Relaxed structures: InSn

In InSn, every Sn atom was replaced by Zn or Sb. Each began in the structure of InSn, and the atoms and the lattice relaxed within its symmetry.

InSn (I41/amd), relaxed in r2SCAN (our DFT code):
{"group": "I4_1/amd", "origin": 2, "cell": {"a": 4.916, "c": 8.884}, "sites": [["In", "4b", 0, 0.25, 0.375], ["Sn", "4a", 0, 0.25, 0.875]]}

InSn (I41/amd), relaxed in PBEsol (our DFT code):
{"group": "I4_1/amd", "origin": 2, "cell": {"a": 4.852, "c": 8.859}, "sites": [["In", "4b", 0, 0.25, 0.375], ["Sn", "4a", 0, 0.25, 0.875]]}

InSn (I41/amd), relaxed in SOGGA (VASP):
{"group": "I4_1/amd", "origin": 2, "cell": {"a": 4.827, "c": 8.768}, "sites": [["In", "4b", 0, 0.25, 0.375], ["Sn", "4a", 0, 0.25, 0.875]]}

InSn (I41/amd), relaxed in r2SCAN+D3(BJ)-ATM (our DFT code):
{"group": "I4_1/amd", "origin": 2, "cell": {"a": 4.885, "c": 8.84}, "sites": [["In", "4b", 0, 0.25, 0.375], ["Sn", "4a", 0, 0.25, 0.875]]}

InSn (I41/amd), relaxed in HSEsol (our DFT code):
{"group": "I4_1/amd", "origin": 2, "cell": {"a": 4.93, "c": 8.539}, "sites": [["In", "4b", 0, 0.25, 0.375], ["Sn", "4a", 0, 0.25, 0.875]]}

InSn (I41/amd), relaxed in HSE06 (our DFT code):
{"group": "I4_1/amd", "origin": 2, "cell": {"a": 4.996, "c": 8.647}, "sites": [["In", "4b", 0, 0.25, 0.375], ["Sn", "4a", 0, 0.25, 0.875]]}

InSn (I41/amd), relaxed in vdW-DF-cx (SIESTA):
{"group": "I4_1/amd", "origin": 2, "cell": {"a": 4.944, "c": 8.884}, "sites": [["In", "4b", 0, 0.25, 0.375], ["Sn", "4a", 0, 0.25, 0.875]]}

InZn (I41/amd), relaxed in r2SCAN (our DFT code):
{"group": "I4_1/amd", "origin": 2, "cell": {"a": 4.191, "c": 9.195}, "sites": [["In", "4b", 0, 0.25, 0.375], ["Zn", "4a", 0, 0.25, 0.875]]}

InZn (I41/amd), relaxed in PBEsol (our DFT code):
{"group": "I4_1/amd", "origin": 2, "cell": {"a": 4.143, "c": 9.272}, "sites": [["In", "4b", 0, 0.25, 0.375], ["Zn", "4a", 0, 0.25, 0.875]]}

InZn (I41/amd), relaxed in SOGGA (VASP):
{"group": "I4_1/amd", "origin": 2, "cell": {"a": 4.139, "c": 9.081}, "sites": [["In", "4b", 0, 0.25, 0.375], ["Zn", "4a", 0, 0.25, 0.875]]}

InZn (I41/amd), relaxed in r2SCAN+D3(BJ)-ATM (our DFT code):
{"group": "I4_1/amd", "origin": 2, "cell": {"a": 4.172, "c": 9.12}, "sites": [["In", "4b", 0, 0.25, 0.375], ["Zn", "4a", 0, 0.25, 0.875]]}

InZn (I41/amd), relaxed in HSEsol (our DFT code):
{"group": "I4_1/amd", "origin": 2, "cell": {"a": 4.23, "c": 8.841}, "sites": [["In", "4b", 0, 0.25, 0.375], ["Zn", "4a", 0, 0.25, 0.875]]}

InZn (I41/amd), relaxed in HSE06 (our DFT code):
{"group": "I4_1/amd", "origin": 2, "cell": {"a": 4.292, "c": 9.015}, "sites": [["In", "4b", 0, 0.25, 0.375], ["Zn", "4a", 0, 0.25, 0.875]]}

InZn (I41/amd), relaxed in vdW-DF-cx (SIESTA):
{"group": "I4_1/amd", "origin": 2, "cell": {"a": 4.19, "c": 9.185}, "sites": [["In", "4b", 0, 0.25, 0.375], ["Zn", "4a", 0, 0.25, 0.875]]}

InSb (I41/amd), unstable to distortion according to a learned potential, relaxed in r2SCAN (our DFT code):
{"group": "I4_1/amd", "origin": 2, "cell": {"a": 5.159, "c": 8.191}, "sites": [["In", "4b", 0, 0.25, 0.375], ["Sb", "4a", 0, 0.25, 0.875]]}

InSb (I41/amd), unstable to distortion according to a learned potential, relaxed in PBEsol (our DFT code):
{"group": "I4_1/amd", "origin": 2, "cell": {"a": 5.083, "c": 8.105}, "sites": [["In", "4b", 0, 0.25, 0.375], ["Sb", "4a", 0, 0.25, 0.875]]}

InSb (I41/amd), unstable to distortion according to a learned potential, relaxed in SOGGA (VASP):
{"group": "I4_1/amd", "origin": 2, "cell": {"a": 5.039, "c": 8.062}, "sites": [["In", "4b", 0, 0.25, 0.375], ["Sb", "4a", 0, 0.25, 0.875]]}

InSb (I41/amd), unstable to distortion according to a learned potential, relaxed in r2SCAN+D3(BJ)-ATM (our DFT code):
{"group": "I4_1/amd", "origin": 2, "cell": {"a": 5.121, "c": 8.149}, "sites": [["In", "4b", 0, 0.25, 0.375], ["Sb", "4a", 0, 0.25, 0.875]]}

InSb (I41/amd), unstable to distortion according to a learned potential, relaxed in vdW-DF-cx (SIESTA):
{"group": "I4_1/amd", "origin": 2, "cell": {"a": 5.22, "c": 8.11}, "sites": [["In", "4b", 0, 0.25, 0.375], ["Sb", "4a", 0, 0.25, 0.875]]}

InZn (I41/amd), held on the lattice of InSn, relaxed in r2SCAN (our DFT code):
{"group": "I4_1/amd", "origin": 2, "cell": {"a": 4.914, "c": 8.89}, "sites": [["In", "4b", 0, 0.25, 0.375], ["Zn", "4a", 0, 0.25, 0.875]]}

InZn (I41/amd), held on the lattice of InSn, relaxed in PBEsol (our DFT code):
{"group": "I4_1/amd", "origin": 2, "cell": {"a": 4.852, "c": 8.859}, "sites": [["In", "4b", 0, 0.25, 0.375], ["Zn", "4a", 0, 0.25, 0.875]]}

InZn (I41/amd), held on the lattice of InSn, relaxed in SOGGA (VASP):
{"group": "I4_1/amd", "origin": 2, "cell": {"a": 4.827, "c": 8.77}, "sites": [["In", "4b", 0, 0.25, 0.375], ["Zn", "4a", 0, 0.25, 0.875]]}

InZn (I41/amd), held on the lattice of InSn, relaxed in r2SCAN+D3(BJ)-ATM (our DFT code):
{"group": "I4_1/amd", "origin": 2, "cell": {"a": 4.885, "c": 8.837}, "sites": [["In", "4b", 0, 0.25, 0.375], ["Zn", "4a", 0, 0.25, 0.875]]}

InZn (I41/amd), held on the lattice of InSn, relaxed in HSEsol (our DFT code):
{"group": "I4_1/amd", "origin": 2, "cell": {"a": 4.93, "c": 8.538}, "sites": [["In", "4b", 0, 0.25, 0.375], ["Zn", "4a", 0, 0.25, 0.875]]}

InZn (I41/amd), held on the lattice of InSn, relaxed in HSE06 (our DFT code):
{"group": "I4_1/amd", "origin": 2, "cell": {"a": 4.997, "c": 8.646}, "sites": [["In", "4b", 0, 0.25, 0.375], ["Zn", "4a", 0, 0.25, 0.875]]}

InZn (I41/amd), held on the lattice of InSn, relaxed in vdW-DF-cx (SIESTA):
{"group": "I4_1/amd", "origin": 2, "cell": {"a": 4.944, "c": 8.885}, "sites": [["In", "4b", 0, 0.25, 0.375], ["Zn", "4a", 0, 0.25, 0.875]]}
